Relaxed structures: Ti4AlSiC2

In Ti4AlSiC2, every Ti atom was replaced by Nb or Hf. Each began in the structure of Ti4AlSiC2, and the atoms and the lattice relaxed within its symmetry.

Ti4AlSiC2 (P-6m2), relaxed in rSCAN (GPAW):
{"group": "P-6m2", "cell": {"a": 3.05, "c": 13.231}, "sites": [["Al", "1a", 0, 0, 0], ["C", "2i", "2/3", "1/3", 0.2577], ["Si", "1d", "1/3", "2/3", 0.5], ["Ti", "2g", 0, 0, 0.3466], ["Ti", "2h", "1/3", "2/3", 0.1714]]}

Nb4AlSiC2 (P-6m2), relaxed in rSCAN (GPAW):
{"group": "P-6m2", "cell": {"a": 3.159, "c": 13.121}, "sites": [["Al", "1a", 0, 0, 0], ["C", "2i", "2/3", "1/3", 0.2589], ["Nb", "2g", 0, 0, 0.3527], ["Nb", "2h", "1/3", "2/3", 0.1678], ["Si", "1d", "1/3", "2/3", 0.5]]}

Hf4AlSiC2 (P-6m2), relaxed in PBEsol (our DFT code):
{"group": "P-6m2", "cell": {"a": 3.24, "c": 13.812}, "sites": [["Al", "1a", 0, 0, 0], ["C", "2i", "2/3", "1/3", 0.2579], ["Hf", "2g", 0, 0, 0.3494], ["Hf", "2h", "1/3", "2/3", 0.1678], ["Si", "1d", "1/3", "2/3", 0.5]]}

Hf4AlSiC2 (P-6m2), relaxed in rSCAN (GPAW):
{"group": "P-6m2", "cell": {"a": 3.27, "c": 13.835}, "sites": [["Al", "1a", 0, 0, 0], ["C", "2i", "2/3", "1/3", 0.2582], ["Hf", "2g", 0, 0, 0.3495], ["Hf", "2h", "1/3", "2/3", 0.1677], ["Si", "1d", "1/3", "2/3", 0.5]]}

Hf4AlSiC2 (P-6m2), held on the lattice of Ti4AlSiC2, relaxed in r2SCAN (our DFT code):
{"group": "P-6m2", "cell": {"a": 3.051, "c": 13.251}, "sites": [["Al", "1a", 0, 0, 0], ["C", "2i", "2/3", "1/3", 0.2557], ["Hf", "2g", 0, 0, 0.3512], ["Hf", "2h", "1/3", "2/3", 0.1611], ["Si", "1d", "1/3", "2/3", 0.5]]}

Hf4AlSiC2 (P-6m2), held on the lattice of Ti4AlSiC2, relaxed in PBEsol (our DFT code):
{"group": "P-6m2", "cell": {"a": 3.029, "c": 13.188}, "sites": [["Al", "1a", 0, 0, 0], ["C", "2i", "2/3", "1/3", 0.2555], ["Hf", "2g", 0, 0, 0.3511], ["Hf", "2h", "1/3", "2/3", 0.1609], ["Si", "1d", "1/3", "2/3", 0.5]]}

Hf4AlSiC2 (P-6m2), held on the lattice of Ti4AlSiC2, relaxed in rSCAN (GPAW):
{"group": "P-6m2", "cell": {"a": 3.05, "c": 13.231}, "sites": [["Al", "1a", 0, 0, 0], ["C", "2i", "2/3", "1/3", 0.2556], ["Hf", "2g", 0, 0, 0.3511], ["Hf", "2h", "1/3", "2/3", 0.1608], ["Si", "1d", "1/3", "2/3", 0.5]]}
